Relaxed structures: Zr2IrPtCu2Al2

In Zr2IrPtCu2Al2, a fraction x of the Ir atoms was replaced by Co. Every composition used one cell of 16 atoms with 2 of these sites, and the atoms and the lattice relaxed.

Zr2IrPtCu2Al2 (P-4m2), relaxed in PBEsol:
{"group": "P-4m2", "cell": {"a": 4.437, "c": 6.292}, "sites": [["Al", "2g", 0, 0.5, 0.2459], ["Cu", "1b", 0.5, 0.5, 0], ["Cu", "1d", 0, 0, 0.5], ["Ir", "1a", 0, 0, 0], ["Pt", "1c", 0.5, 0.5, 0.5], ["Zr", "2g", 0, 0.5, 0.7519]]}

Zr2IrPtCu2Al2 (P-4m2), relaxed in r2SCAN+rVV10:
{"group": "P-4m2", "cell": {"a": 4.449, "c": 6.304}, "sites": [["Al", "2g", 0, 0.5, 0.2457], ["Cu", "1b", 0.5, 0.5, 0], ["Cu", "1d", 0, 0, 0.5], ["Ir", "1a", 0, 0, 0], ["Pt", "1c", 0.5, 0.5, 0.5], ["Zr", "2g", 0, 0.5, 0.7519]]}

Zr4CoIrPt2Cu4Al4 (I-42m), relaxed in PBEsol:
{"group": "I-42m", "cell": {"a": 6.219, "c": 12.538}, "sites": [["Al", "8i", 0.2485, 0.2485, 0.8778], ["Co", "2a", 0, 0, 0], ["Cu", "4c", 0, 0.5, 0], ["Cu", "4e", 0, 0, 0.2648], ["Ir", "2b", 0, 0, 0.5], ["Pt", "4d", 0, 0.5, 0.25], ["Zr", "8i", 0.2383, 0.2383, 0.1207]]}

Zr4CoIrPt2Cu4Al4 (I-42m), relaxed in r2SCAN+rVV10:
{"group": "I-42m", "cell": {"a": 6.234, "c": 12.572}, "sites": [["Al", "8i", 0.2492, 0.2492, 0.8778], ["Co", "2a", 0, 0, 0], ["Cu", "4c", 0, 0.5, 0], ["Cu", "4e", 0, 0, 0.2639], ["Ir", "2b", 0, 0, 0.5], ["Pt", "4d", 0, 0.5, 0.25], ["Zr", "8i", 0.2384, 0.2384, 0.1206]]}

Zr2CoPtCu2Al2 (P-4m2), relaxed in PBEsol:
{"group": "P-4m2", "cell": {"a": 4.354, "c": 6.277}, "sites": [["Al", "2g", 0, 0.5, 0.2431], ["Co", "1a", 0, 0, 0], ["Cu", "1b", 0.5, 0.5, 0], ["Cu", "1d", 0, 0, 0.5], ["Pt", "1c", 0.5, 0.5, 0.5], ["Zr", "2g", 0, 0.5, 0.7642]]}

Zr2CoPtCu2Al2 (P-4m2), relaxed in r2SCAN+rVV10:
{"group": "P-4m2", "cell": {"a": 4.365, "c": 6.289}, "sites": [["Al", "2g", 0, 0.5, 0.2436], ["Co", "1a", 0, 0, 0], ["Cu", "1b", 0.5, 0.5, 0], ["Cu", "1d", 0, 0, 0.5], ["Pt", "1c", 0.5, 0.5, 0.5], ["Zr", "2g", 0, 0.5, 0.7646]]}
